Crystal record: CuHf2Bi3 (P-4m2)

This crystal was modelled from CuHf2Sb3 (P-4m2) by replacing Sb by Bi.

Method
Our DFT code relaxed the cell in r2SCAN, with our DFT code's soft PAW datasets, plane waves to 500 eV, Gaussian smearing of 0.1 eV. A copy was also relaxed with the hybrid HSE06 (our DFT code), PBEsol (our DFT code) and the machine-learned potential PET-OMat-S.

Computing times, on virtual CPUs of a shared AMD EPYC server
Method | k-points | One run
r2SCAN (our DFT code) | 10×10×5 | 86 s on 1 CPU
r2SCAN (VASP) | 10×10×5 | not given
PBEsol (our DFT code) | 10×10×5 | 55 s on 1 CPU
r2SCAN (our DFT code, second run) | 10×10×5 | 60 s on 1 CPU
OFR2 (VASP) | 10×10×5 | not given
HSE06 (our DFT code) | 8×8×4 | 58 s on 6 CPUs
PET-OMat-S | n/a | under 1 s on 1 CPU
One run is the wall time to compute the 6-atom cell from scratch, at fixed geometry with those k-points, plus any analysis of its bands, orbitals and charges, which differs between methods.

HSE06 tends to make a metal's bands too wide and its moments too large, so a GGA is often nearer to measurement. The density of states is a broadened average over interpolated bands, and can be 20% or more from the value at the Fermi level itself.

Structure
The crystal is tetragonal (P-4m2). Its primitive cell in JSON:
{"lattice_angstrom": [[4.0251, 0.0, 0.0], [0.0, 4.0251, 0.0], [0.0, 0.0, 8.7171]], "species": ["Cu", "Bi", "Bi", "Bi", "Hf", "Hf"], "fractional": [[0.0, 0.0, 0.0], [0.5, 0.5, 0.0], [0.0, 0.5, 0.6279], [0.5, 0.0, 0.3721], [0.0, 0.5, 0.2612], [0.5, 0.0, 0.7388]]}

Properties
Property | r2SCAN | HSE06 | PBEsol | PET-OMat-S
Formation energy (eV/atom) | −0.080 | −0.146 | −0.102 | −0.011
Volume per atom (Å³) | 23.54 | 23.53 | 22.86 | 23.86
Bulk modulus (GPa) | n/a | 88 | 92 | 80
Density of states at E_F (states/eV per atom) | 0.55 | 0.37 | 0.62 | n/a
Shear modulus (GPa) | n/a | 41 | 44 | 37
Debye temperature from elasticity (K) | n/a | 211 | 218 | 200
Highest phonon at Γ (cm⁻¹) | 140 | 143 | 146 | 135

It has no band gap in r2SCAN, and the states at the Fermi level are mainly Hf d and Bi p. It has none in HSE06 either.

Stability
At 0 K, r2SCAN finds no imaginary vibration at the zone centre.